Relaxed structures: InP

Shear strain was applied to InP between [110] and [001]. The strain is the decrease of the right angle between them, in hundredths of a radian. Only the atoms relaxed in the strained cells.

InP (F-43m), +1.2% shear strain between [110] and [001], relaxed in PBEsol (GPAW):
{"group": "Cm", "cell": {"a": 7.148, "b": 4.15, "c": 4.15, "beta": 124.81}, "sites": [["In", "2a", 0, 0, 0.9986], ["P", "2a", 0.25, 0.5, 0.2514]]}

InP (F-43m), +2.4% shear strain between [110] and [001], relaxed in PBEsol (GPAW):
{"group": "Cm", "cell": {"a": 7.107, "b": 4.15, "c": 4.151, "beta": 124.35}, "sites": [["In", "2a", 0.0001, 0, 0.9971], ["P", "2a", 0.2499, 0.5, 0.2529]]}

InP (F-43m), +3.6% shear strain between [110] and [001], relaxed in PBEsol (GPAW):
{"group": "Cm", "cell": {"a": 7.067, "b": 4.15, "c": 4.151, "beta": 123.88}, "sites": [["In", "2a", 0.0001, 0, 0.9957], ["P", "2a", 0.2499, 0.5, 0.2543]]}
